Relaxed structures: KHSeO3

In KHSeO3, one O atom in 12 (next to 1 H and 1 Se) was replaced by N or Cl. All runs used one cell of 24 atoms, in which the atoms and the lattice relaxed.

KHSeO3 (P-1), relaxed in HSE06:
{"group": "P-1", "cell": {"a": 5.157, "b": 5.772, "c": 6.768, "alpha": 109.02, "beta": 107.77, "gamma": 91.62}, "sites": [["H", "2i", 0.2453, 0.9016, 0.4523], ["K", "2i", 0.1333, 0.3581, 0.2736], ["O", "2i", 0.2344, 0.8494, 0.1862], ["O", "2i", 0.2617, 0.897, 0.6015], ["O", "2i", 0.3517, 0.3952, 0.7147], ["Se", "2i", 0.4446, 0.1763, 0.8188]]}

KHSeO3 (P-1), relaxed in r2SCAN:
{"group": "P-1", "cell": {"a": 5.001, "b": 5.723, "c": 6.694, "alpha": 109.56, "beta": 107.17, "gamma": 91.28}, "sites": [["H", "2i", 0.2392, 0.8992, 0.4524], ["K", "2i", 0.1402, 0.3606, 0.2755], ["O", "2i", 0.2226, 0.847, 0.1795], ["O", "2i", 0.2627, 0.8876, 0.6021], ["O", "2i", 0.345, 0.3956, 0.7179], ["Se", "2i", 0.4441, 0.1764, 0.8252]]}

KHSeO3 (P-1), relaxed in r2SCAN+D3(BJ)-ATM:
{"group": "P-1", "cell": {"a": 4.95, "b": 5.694, "c": 6.635, "alpha": 109.71, "beta": 107.02, "gamma": 91.24}, "sites": [["H", "2i", 0.2377, 0.8981, 0.4513], ["K", "2i", 0.1425, 0.3612, 0.2762], ["O", "2i", 0.2195, 0.8467, 0.178], ["O", "2i", 0.2625, 0.886, 0.6024], ["O", "2i", 0.3436, 0.3965, 0.72], ["Se", "2i", 0.444, 0.1763, 0.8279]]}

N substituting for O (next to 1 H and 1 Se) in KHSeO3 (P-1), 1 in 12, spin-polarized, relaxed in HSE06:
24
Lattice="3.1014 -2.2391 6.0976 -2.2403 3.5627 6.1155 -5.0154 -5.7434 -0.0237" pbc="T T T"
K -4.977 -4.317 1.617
O -2.342 -2.924 1.701
O -2.137 -0.313 2.432
H 0.337 -1.568 2.766
H -2.381 -0.661 3.326
O 0.104 -1.93 3.664
O -4.728 -5.053 4.311
K -2.18 -3.696 4.357
O -2.784 -6.718 4.922
O -2.907 -0.915 4.993
Se 0.564 -0.81 4.97
Se -4.569 -0.749 5.01
Se -4.709 -3.618 7.225
Se 0.427 -3.642 7.198
N -1.303 -3.544 7.167
O -1.363 2.27 7.269
K -2.023 -0.682 7.793
O 0.594 0.625 7.879
O -4.259 -2.506 8.545
H -1.86 -3.653 8.918
H -4.513 -2.863 9.441
O -1.922 -4.118 9.787
O -1.751 -1.507 10.44
K 0.832 -0.144 10.542

N substituting for O (next to 1 H and 1 Se) in KHSeO3 (P-1), 1 in 12, spin-polarized, relaxed in PBEsol:
24
Lattice="3.1347 -2.2684 5.9152 -2.1932 3.462 5.8444 -4.9575 -5.6316 -0.0102" pbc="T T T"
K -4.915 -4.24 1.58
O -2.253 -2.937 1.558
O -2.088 -0.302 2.345
H 0.387 -1.565 2.584
H -2.328 -0.664 3.279
O 0.126 -1.955 3.506
O -4.642 -4.95 4.23
K -2.103 -3.666 4.217
O -2.678 -6.657 4.813
O -2.803 -0.933 4.769
Se -4.497 -0.775 4.816
Se 0.582 -0.854 4.852
Se -4.573 -3.581 6.917
O -1.315 2.202 6.948
Se 0.385 -3.668 6.965
N -1.321 -3.54 6.988
K -1.927 -0.731 7.492
O 0.653 0.516 7.537
O -4.134 -2.48 8.271
H -1.732 -3.697 8.455
H -4.407 -2.874 9.188
O -1.847 -4.156 9.398
O -1.659 -1.523 10.113
K 0.897 -0.225 10.171

N substituting for O (next to 1 H and 1 Se) in KHSeO3 (P-1), 1 in 12, spin-polarized, relaxed in r2SCAN:
24
Lattice="3.0247 -2.2374 6.0453 -2.1426 3.4939 6.0172 -4.8893 -5.7082 -0.0132" pbc="T T T"
K -4.801 -4.289 1.624
O -2.237 -2.911 1.669
O -2.05 -0.275 2.41
H 0.295 -1.573 2.748
H -2.265 -0.669 3.295
O 0.12 -1.982 3.64
O -4.632 -5.043 4.303
K -2.128 -3.7 4.302
O -2.661 -6.686 4.935
O -2.778 -0.96 4.972
Se -4.45 -0.803 4.965
Se 0.551 -0.833 4.968
Se -4.553 -3.62 7.088
Se 0.441 -3.626 7.1
N -1.292 -3.544 7.069
O -1.344 2.205 7.112
K -1.911 -0.713 7.698
O 0.645 0.592 7.755
O -4.14 -2.475 8.429
H -1.81 -3.69 8.801
H -4.339 -2.881 9.319
O -1.845 -4.19 9.659
O -1.709 -1.557 10.325
K 0.806 -0.197 10.407

N substituting for O (next to 1 H and 1 Se) in KHSeO3 (P-1), 1 in 12, spin-polarized, relaxed in r2SCAN+D3(BJ)-ATM:
24
Lattice="2.9986 -2.2265 5.9918 -2.1084 3.4729 5.9544 -4.841 -5.6841 -0.0176" pbc="T T T"
K -4.737 -4.269 1.609
O -2.204 -2.898 1.637
O -2.021 -0.264 2.383
H 0.289 -1.569 2.716
H -2.233 -0.664 3.268
O 0.121 -1.982 3.609
O -4.594 -5.023 4.275
K -2.11 -3.689 4.255
O -2.618 -6.659 4.898
O -2.732 -0.966 4.931
Se -4.405 -0.812 4.925
Se 0.545 -0.837 4.94
Se -4.494 -3.603 6.996
Se 0.458 -3.6 7.015
N -1.277 -3.53 6.993
O -1.334 2.19 7.029
K -1.87 -0.716 7.624
O 0.66 0.587 7.666
O -4.092 -2.456 8.337
H -1.774 -3.684 8.703
H -4.277 -2.87 9.228
O -1.821 -4.182 9.565
O -1.689 -1.554 10.236
K 0.8 -0.201 10.304

Cl substituting for O (next to 1 H and 1 Se) in KHSeO3 (P-1), 1 in 12, spin-polarized, relaxed in HSE06:
24
Lattice="3.2729 -1.896 6.1491 -2.4916 3.4218 6.3829 -6.424 -6.2399 0.0524" pbc="T T T"
Se -2.647 -1.891 0.79
H 0.191 -1.446 2.855
H -3.096 -1.078 2.928
O -0.137 -1.879 3.691
H -4.065 -6.44 3.84
K -2.187 -3.984 4.158
O -3.622 -1.733 4.177
O -0.419 0.684 4.419
Se -4.995 -1.391 5.052
Se 0.052 -0.753 5.056
O 1.721 -0.689 5.187
Cl -2.745 -3.696 7.253
O -4.298 0.272 7.812
O -1.559 2.57 7.794
K -3.747 -6.668 7.987
Se -6.311 -3.735 7.999
O 0.546 -2.569 8.209
K -1.765 -0.765 8.308
O 0.391 0.98 8.538
H -2.9 -3.936 9.323
O -6.041 -2.701 9.417
O -2.992 -4.154 10.284
O -2.085 -1.712 10.83
K 1.119 0.728 11.148

Cl substituting for O (next to 1 H and 1 Se) in KHSeO3 (P-1), 1 in 12, spin-polarized, relaxed in PBEsol:
24
Lattice="3.1841 -1.9878 5.9835 -2.4287 3.3958 6.1556 -6.0488 -6.0956 0.0816" pbc="T T T"
H 0.261 -1.505 2.67
H -2.946 -0.938 3.01
O -0.07 -1.942 3.556
H -3.639 -6.447 3.733
K -2.147 -3.892 4.049
O -5.963 -2.222 4.057
O -3.32 -1.501 4.262
O -0.27 0.664 4.315
Se 0.179 -0.811 4.926
Se -4.805 -1.23 5.028
O -4.168 -6.874 5.085
Se 0.584 -3.709 6.755
Cl -2.651 -3.63 7.092
O -1.578 2.365 7.465
Se -5.913 -3.768 7.621
O -4.295 0.315 7.565
K -3.316 -6.681 7.78
K -1.778 -0.765 7.988
O 0.555 -2.499 8.062
O 0.442 0.797 8.149
O -5.625 -2.684 9.014
H -2.744 -3.909 9.074
O -2.033 -1.655 10.549
K 0.953 0.379 10.744

Cl substituting for O (next to 1 H and 1 Se) in KHSeO3 (P-1), 1 in 12, spin-polarized, relaxed in r2SCAN:
24
Lattice="3.1464 -1.9949 6.0682 -2.4358 3.384 6.2539 -5.9769 -6.0501 0.1049" pbc="T T T"
O -1.832 -3.059 1.541
H 0.188 -1.539 2.839
H -2.896 -0.947 3.046
H -3.582 -6.376 3.624
O -0.033 -1.958 3.719
K -2.088 -3.977 4.191
O -3.4 -1.673 4.255
O -0.246 0.669 4.372
Se 0.236 -0.758 5.044
Se -4.776 -1.229 5.096
O -4.059 -6.771 5.176
Se 0.667 -3.685 6.946
Cl -2.603 -3.589 7.227
O -1.644 2.253 7.506
Se -5.929 -3.764 7.657
K -3.177 -6.618 7.927
K -1.776 -0.755 8.123
O 0.439 0.813 8.224
O 0.611 -2.487 8.258
O -5.682 -2.608 9.013
H -2.877 -3.814 9.297
O -2.962 -4.046 10.257
O -1.867 -1.628 10.724
K 0.797 0.287 10.841
